Relaxed structures: HfZr2S6

One point defect at a time was put into HfZr2S6: S vacancy (next to 1 Hf, 3 S and 3 Zr); Zr-on-Hf antisite; H interstitial. The perfect cell has 36 atoms. Its lattice was held, and the atoms relaxed.

A neutral S vacancy (next to 1 Hf, 3 S and 3 Zr) in HfZr2S6 (P-3m1), 36-atom cell, relaxed in PBEsol (GPAW):
{"group": "P3m1", "cell": {"a": 9.372, "c": 8.68}, "sites": [["Hf", "1a", 0, 0, 0.0265], ["Hf", "3d", 0.5008, 0.0015, 0.9984], ["S", "1a", 0, 0, 0.3052], ["S", "1b", "1/3", "2/3", 0.4177], ["S", "1b", "1/3", "2/3", 0.9874], ["S", "1c", "2/3", "1/3", 0.0355], ["S", "1c", "2/3", "1/3", 0.6253], ["S", "3d", 0.015, 0.5075, 0.2843], ["S", "3d", 0.0173, 0.5086, 0.701], ["S", "3d", 0.1259, 0.2517, 0.6299], ["S", "3d", 0.1605, 0.3211, 0.0463], ["S", "3d", 0.3325, 0.1663, 0.9426], ["S", "3d", 0.3428, 0.1714, 0.358], ["Zr", "1b", "1/3", "2/3", 0.6972], ["Zr", "1c", "2/3", "1/3", 0.3232], ["Zr", "3d", 0.1651, 0.3302, 0.3444], ["Zr", "3d", 0.3512, 0.1756, 0.652]]}

A neutral Zr-on-Hf antisite in HfZr2S6 (P-3m1), 36-atom cell, relaxed in PBEsol (GPAW):
{"group": "P-3m1", "cell": {"a": 9.372, "c": 8.68}, "sites": [["Hf", "3e", 0, 0.5, 0], ["S", "2c", 0, 0, 0.2916], ["S", "2d", "1/3", "2/3", 0.3752], ["S", "2d", "1/3", "2/3", 0.9603], ["S", "6i", 0.0001, 0.5001, 0.7101], ["S", "6i", 0.1667, 0.3334, 0.6248], ["S", "6i", 0.1671, 0.3342, 0.0395], ["Zr", "1a", 0, 0, 0], ["Zr", "2d", "1/3", "2/3", 0.6666], ["Zr", "6i", 0.1666, 0.3331, 0.3331]]}

A neutral H interstitial in HfZr2S6 (P-3m1), 36-atom cell, relaxed in PBEsol (GPAW):
37
Lattice="0 0 8.6802 9.3725 0 0 4.6862 8.1168 0" pbc="T T T"
Hf 4.683 0.002 0.052
Hf 6.969 4.093 0.064
S 9.291 2.753 0.157
S 4.719 2.8 0.389
S 6.964 6.689 0.389
S 11.738 6.751 0.478
S 4.569 0.068 2.506
S 9.392 0.139 2.5
S 11.605 3.972 2.5
S 7 4.075 2.619
Zr 9.228 2.789 2.67
Zr 4.59 2.711 2.929
Zr 6.976 6.845 2.929
Zr 11.664 6.794 2.962
S 6.935 1.3 3.244
S 4.594 5.464 3.198
S 9.371 5.519 3.244
S 2.343 1.353 3.496
H 10.212 2.221 4.667
S 9.064 2.884 5.238
S 4.748 2.739 5.483
S 7.031 6.694 5.483
S 11.788 6.722 5.55
Zr 4.724 5.39 5.748
Zr 7.051 1.307 5.809
Zr 9.423 5.415 5.809
Zr 2.584 1.214 5.987
S 9.428 8.085 6.142
S 0.096 0.157 6.166
S 2.255 3.896 6.166
S 7.037 4.054 6.281
S 4.605 5.458 8.239
S 6.954 1.278 8.346
S 9.4 5.514 8.346
S 2.366 1.34 8.529
Hf 11.7 4.094 8.675
Hf 14.02 8.112 8.675
